Relaxed structures: Au4Cu4In

Films of Au4Cu4In with (100) faces were cut to different thicknesses. Each has the bulk's composition, and bare surfaces. Indices refer to the conventional cell of the ordered crystal (I4/m). The in-plane lattice was held at the bulk's, and all atoms relaxed.

Au4Cu4In (I4/m), relaxed in PBEsol:
{"group": "I4/m", "cell": {"a": 8.05, "c": 4.21}, "sites": [["Au", "8h", 0.1454, 0.2008, 0.5], ["Cu", "8h", 0.0262, 0.3547, 0], ["In", "2a", 0, 0, 0]]}

The (100) surface of Au4Cu4In (I4/m), 4.0 Å film, relaxed in r2SCAN:
9
Lattice="8.0296 0 0 0 4.3472 0 0 0 16.2333" pbc="T T F"
Au 3.089 0 6.585
Au 5.921 0 6.919
Cu 0.526 0 7.084
Cu 6.882 2.174 7.859
In 4.015 2.174 8.117
Cu 1.147 2.174 8.374
Cu 7.504 0 9.149
Au 2.108 0 9.314
Au 4.94 0 9.648

The (100) surface of Au4Cu4In (I4/m), 4.0 Å film, relaxed in PBEsol:
9
Lattice="8.0501 0 0 0 4.2093 0 0 0 16.2333" pbc="T T F"
Au 2.947 0 6.618
Au 5.845 0 6.921
Cu 0.392 0 7.026
In 4.025 2.105 8.117
Cu 6.848 2.105 8.056
Cu 1.202 2.105 8.177
Cu 7.658 0 9.207
Au 2.206 0 9.312
Au 5.103 0 9.616

The (100) surface of Au4Cu4In (I4/m), 8.0 Å film, relaxed in r2SCAN:
18
Lattice="8.0296 0 0 0 4.3472 0 0 0 20.2572" pbc="T T F"
In 5.375 2.174 6.656
Au 3.818 0 7.077
Au 6.866 0 7.235
Cu 1.312 0 7.482
Cu 2.631 2.174 8.058
Cu 0.062 2.174 8.154
Au 2.676 0 9.677
Cu 8.017 0 9.68
Au 5.349 0 9.762
Au 6.696 2.174 10.495
Au 1.339 2.174 10.58
Cu 4.028 2.174 10.577
Cu 3.953 0 12.103
Cu 1.384 0 12.199
Cu 2.703 2.174 12.775
Au 5.179 2.174 13.023
Au 0.196 2.174 13.181
In 6.669 0 13.601

The (100) surface of Au4Cu4In (I4/m), 8.0 Å film, relaxed in PBEsol:
18
Lattice="8.0501 0 0 0 4.2093 0 0 0 20.2572" pbc="T T F"
In 5.368 2.105 6.585
Au 3.792 0 7.054
Au 6.885 0 7.227
Cu 1.296 0 7.488
Cu 2.601 2.105 8.051
Cu 0.033 2.105 8.221
Au 5.372 0 9.632
Au 2.695 0 9.66
Cu 8.025 0 9.69
Au 1.33 2.105 10.597
Cu 4.051 2.105 10.567
Au 6.703 2.105 10.625
Cu 3.992 0 12.037
Cu 1.424 0 12.206
Cu 2.729 2.105 12.769
Au 5.19 2.105 13.03
Au 0.233 2.105 13.203
In 6.707 0 13.672

The (100) surface of Au4Cu4In (I4/m), 12.1 Å film, relaxed in r2SCAN:
27
Lattice="8.0296 0 0 0 4.3472 0 0 0 24.2812" pbc="T T F"
Au 3.144 0 6.727
Au 6.098 0 7.243
Cu 0.593 0 7.253
Cu 1.822 2.174 7.652
In 4.522 2.174 7.943
Cu 7.4 2.174 8.016
Au 2.214 0 9.327
Cu 7.486 0 9.495
Au 4.896 0 9.949
Au 0.811 2.174 10.292
Cu 3.535 2.174 10.809
Au 6.192 2.174 11.241
Cu 2.797 0 11.8
In 0 0 12.141
Cu 5.233 0 12.482
Au 1.837 2.174 13.04
Cu 4.495 2.174 13.472
Au 7.219 2.174 13.99
Au 3.133 0 14.333
Cu 0.543 0 14.786
Au 5.816 0 14.954
Cu 0.63 2.174 16.265
In 3.507 2.174 16.338
Cu 6.207 2.174 16.629
Au 1.932 0 17.038
Cu 7.436 0 17.028
Au 4.886 0 17.555

The (100) surface of Au4Cu4In (I4/m), 12.1 Å film, relaxed in PBEsol:
27
Lattice="8.0501 0 0 0 4.2093 0 0 0 24.2812" pbc="T T F"
Au 3.154 0 6.707
Au 6.132 0 7.244
Cu 0.593 0 7.269
Cu 1.822 2.105 7.688
In 4.52 2.105 7.967
Cu 7.427 2.105 8.156
Au 2.272 0 9.304
Cu 7.541 0 9.527
Au 4.929 0 9.908
Au 0.947 2.105 10.405
Cu 3.613 2.105 10.871
Au 6.286 2.105 11.101
Cu 2.786 0 11.825
In 0 0 12.141
Cu 5.265 0 12.456
Au 1.764 2.105 13.18
Cu 4.437 2.105 13.411
Au 7.103 2.105 13.876
Au 3.121 0 14.373
Cu 0.509 0 14.755
Au 5.779 0 14.978
Cu 0.623 2.105 16.125
In 3.53 2.105 16.314
Cu 6.228 2.105 16.593
Au 1.918 0 17.037
Cu 7.457 0 17.012
Au 4.896 0 17.574

The (100) surface of Au4Cu4In (I4/m), 16.1 Å film, relaxed in r2SCAN:
36
Lattice="8.0296 0 0 0 4.3472 0 0 0 28.3052" pbc="T T F"
In 5.466 2.174 6.74
Au 3.912 0 7.233
Au 7.004 0 7.233
Cu 1.436 0 7.591
Cu 0.205 2.174 8.224
Cu 2.746 2.174 8.299
Cu 0.049 0 9.67
Au 5.352 0 9.707
Au 2.659 0 9.885
Au 6.757 2.174 10.446
Cu 4.073 2.174 10.762
Au 1.395 2.174 10.993
Cu 4.277 0 12.112
In 7.162 0 12.304
Cu 1.795 0 12.564
Cu 2.995 2.174 13.136
Au 5.552 2.174 13.163
Au 0.446 2.174 13.712
Au 3.568 0 14.593
Au 6.492 0 15.142
Cu 1.02 0 15.169
Cu 2.22 2.174 15.742
In 4.882 2.174 16.001
Cu 7.767 2.174 16.193
Au 2.62 0 17.312
Cu 7.972 0 17.544
Au 5.287 0 17.859
Au 1.355 2.174 18.42
Cu 3.966 2.174 18.635
Au 6.692 2.174 18.598
Cu 1.269 0 20.006
Cu 3.81 0 20.081
Cu 2.579 2.174 20.714
Au 0.103 2.174 21.072
Au 5.041 2.174 21.072
In 6.578 0 21.565

The (100) surface of Au4Cu4In (I4/m), 16.1 Å film, relaxed in PBEsol:
36
Lattice="8.0501 0 0 0 4.2093 0 0 0 28.3052" pbc="T T F"
In 5.242 2.105 6.716
Au 3.628 0 7.141
Au 6.816 0 7.214
Cu 1.2 0 7.601
Cu 2.52 2.105 8.291
Cu 8.015 2.105 8.285
Au 5.106 0 9.519
Cu 7.854 0 9.67
Au 2.419 0 9.89
Au 6.463 2.105 10.489
Cu 3.813 2.105 10.692
Au 1.1 2.105 11.042
Cu 4.216 0 11.996
In 7.115 0 12.286
Cu 1.724 0 12.606
Cu 2.894 2.105 13.079
Au 5.451 2.105 13.198
Au 0.36 2.105 13.791
Au 3.665 0 14.515
Au 6.625 0 15.107
Cu 1.131 0 15.226
Cu 2.301 2.105 15.699
In 4.96 2.105 16.019
Cu 7.859 2.105 16.309
Au 2.925 0 17.264
Cu 0.213 0 17.613
Au 5.612 0 17.817
Au 1.606 2.105 18.415
Cu 4.221 2.105 18.635
Au 6.97 2.105 18.786
Cu 1.506 0 20.014
Cu 4.06 0 20.021
Cu 2.825 2.105 20.704
Au 5.26 2.105 21.091
Au 0.397 2.105 21.164
In 6.833 0 21.589
